Relaxed structures: SrScSb

One point defect at a time was put into SrScSb: Sb-on-Sc antisite; Sb vacancy. The perfect cell has 30 atoms. Its lattice was held, and the atoms relaxed.

A neutral Sb-on-Sc antisite in SrScSb (I4/mmm), 30-atom cell, relaxed in r2SCAN:
{"group": "C2/m", "cell": {"a": 14.718, "b": 16.817, "c": 10.407, "beta": 135.0}, "sites": [["Sb", "2b", 0, 0.5, 0], ["Sb", "4h", 0, 0.3811, 0.5], ["Sb", "8j", 0.108, 0.118, 0.9067], ["Sb", "8j", 0.2222, 0.3666, 0.3319], ["Sc", "2a", 0, 0, 0], ["Sc", "4i", 0.0887, 0, 0.3966], ["Sc", "4i", 0.0899, 0.5, 0.3556], ["Sc", "4i", 0.1945, 0.5, 0.787], ["Sc", "4i", 0.2376, 0, 0.8298], ["Sr", "4h", 0, 0.1733, 0.5], ["Sr", "8j", 0.0941, 0.3273, 0.9005], ["Sr", "8j", 0.1989, 0.1691, 0.297]]}

A neutral Sb-on-Sc antisite in SrScSb (I4/mmm), 30-atom cell, relaxed in PBEsol:
{"group": "C2/m", "cell": {"a": 14.507, "b": 16.658, "c": 10.258, "beta": 135.0}, "sites": [["Sb", "2c", 0, 0, 0.5], ["Sb", "4g", 0, 0.118, 0], ["Sb", "8j", 0.1071, 0.3826, 0.4046], ["Sb", "8j", 0.2199, 0.132, 0.8288], ["Sc", "2d", 0, 0.5, 0.5], ["Sc", "4i", 0.0918, 0, 0.8622], ["Sc", "4i", 0.0923, 0.5, 0.8991], ["Sc", "4i", 0.1965, 0, 0.2886], ["Sc", "4i", 0.2328, 0.5, 0.3252], ["Sr", "4g", 0, 0.3255, 0], ["Sr", "8j", 0.0948, 0.1733, 0.3999], ["Sr", "8j", 0.1982, 0.3298, 0.7954]]}

A neutral Sb vacancy in SrScSb (I4/mmm), 30-atom cell, relaxed in r2SCAN:
{"group": "I4", "cell": {"a": 10.407, "c": 16.817}, "sites": [["Sb", "2a", 0, 0, 0.9788], ["Sb", "8c", 0.099, 0.3006, 0.7212], ["Sb", "8c", 0.1, 0.3011, 0.4796], ["Sc", "4b", 0, 0.5, 0.1004], ["Sc", "8c", 0.0994, 0.798, 0.099], ["Sc", "8c", 0.102, 0.7986, 0.6005], ["Sr", "2a", 0, 0, 0.4324], ["Sr", "2a", 0, 0, 0.7702], ["Sr", "8c", 0.0992, 0.2966, 0.2712], ["Sr", "8c", 0.1007, 0.3005, 0.9278]]}

A neutral Sb vacancy in SrScSb (I4/mmm), 30-atom cell, relaxed in PBEsol:
{"group": "I4", "cell": {"a": 10.258, "c": 16.658}, "sites": [["Sb", "2a", 0, 0, 0.7793], ["Sb", "8c", 0.0985, 0.3006, 0.5207], ["Sb", "8c", 0.0999, 0.3011, 0.2802], ["Sc", "4b", 0, 0.5, 0.4006], ["Sc", "8c", 0.0996, 0.7982, 0.899], ["Sc", "8c", 0.1017, 0.7992, 0.4005], ["Sr", "2a", 0, 0, 0.2309], ["Sr", "2a", 0, 0, 0.5714], ["Sr", "8c", 0.0992, 0.2959, 0.0716], ["Sr", "8c", 0.1005, 0.3003, 0.7271]]}
